Computed properties of HfCoSb2 (P-3m1)

HfCoSb2 was derived from ScCoSb2 (P-3m1) by replacing Sc by Hf.

How was it computed?
Our DFT code relaxed the cell in r2SCAN, with our DFT code's soft PAW datasets, plane waves to 500 eV, Gaussian smearing of 0.1 eV. A copy was also relaxed with the hybrid HSE06 (our DFT code).

Computing times, on virtual CPUs of a shared AMD EPYC server
Method | k-points | One run
r2SCAN (our DFT code) | 10×10×6 | 34 s on 1 CPU
r2SCAN+SOC (VASP) | 10×10×6 | not given
r2SCAN+rVV10 (our DFT code) | 10×10×6 | 18 s on 1 CPU
HSE06 (our DFT code) | 8×8×5 | 52 s on 2 CPUs
PBEsol+DMFT (w2dynamics) | 14×14×8 | not given
One run is the wall time to compute the 4-atom cell from scratch, at fixed geometry with those k-points, plus any analysis of its bands, orbitals and charges, which differs between methods. DMFT's k-points and times are for primitive cells, which can have fewer atoms, and one run covers its bands and all the iterations of its loop.

The properties listed below are for a state with no moment on Co. The plasma energy is the unscreened one, from the bands' slopes on the Fermi surface, which was sampled on a fine grid of its own, and not on the k-mesh. It is not the plasmon's energy, which is shifted by transitions between bands. Among metals that have been measured, Drude fits to optical data mostly come within 10% of such values for simple and noble metals. They are up to about 40% lower for transition metals and their compounds, and lower still for strongly correlated ones. The mean over directions is a root mean square. Spin-orbit coupling can matter with Hf: in tests on metals with 5d elements, it lowered the plasma energy by 5% typically and 17% at most. The product ρλ of resistivity and mean free path follows from the Fermi surface alone, which was sampled on a fine grid of its own, and not on the k-mesh. It assumes one mean free path λ for all electrons, and gives neither ρ nor λ by itself. The smaller it is, the less resistivity a thin film's or wire's surfaces add. As a guide to real films it is rough: among metals that have been measured, fits to resistivity against thickness match it for some, and are larger for most, at times tenfold. The mean over directions is a harmonic one, and can be far from the value in any one direction: here the values in the basal plane and along c differ by a factor of up to 1.5. Spin-orbit coupling can matter with Hf: in tests on W and Pt, it raised ρλ by 10 to 25%. HSE06 tends to make a metal's bands too wide and its moments too large, so a GGA is often nearer to measurement.

What does the calculation predict?
Property | Method and value
Formation energy (eV/atom) | r2SCAN gives −0.291, HSE06 gives −0.284
Volume per atom (Å³) | r2SCAN gives 20.25, HSE06 gives 20.12
Drude plasma energy (mean over directions), in eV | r2SCAN gives 3.99
Resistivity times mean free path, ρλ (mean over directions), in 10⁻¹⁶ Ω m² | r2SCAN gives 14.5

It has no band gap in r2SCAN, and the states at the Fermi level are mainly Co d and Hf d. It has none in HSE06 either. Dynamical mean-field theory (PBEsol+DMFT in w2dynamics; U = 7.3 eV and J = 0.88 eV on Co d; a static U of 2 eV on Sb p) describes the paramagnet at 600 K. Such results depend on U and J, and some true Mott insulators stay metals. The paramagnet is a Fermi liquid. It has a mass enhancement of 1.2 and no large unscreened d moment.

What is known of its stability?
At 0 K, PBEsol in the program VASP finds no imaginary vibration at the zone centre.

Where are the atoms?
The crystal is trigonal (P-3m1). Its primitive cell in POSCAR format:
HfCoSb2
1.0
3.9189 0 0
-1.9595 3.3939 0
0 0 6.0908
Hf Co Sb
1 1 2
Direct
0 0 0
0 0 0.5
0.3333 0.6667 0.3014
0.6667 0.3333 0.6986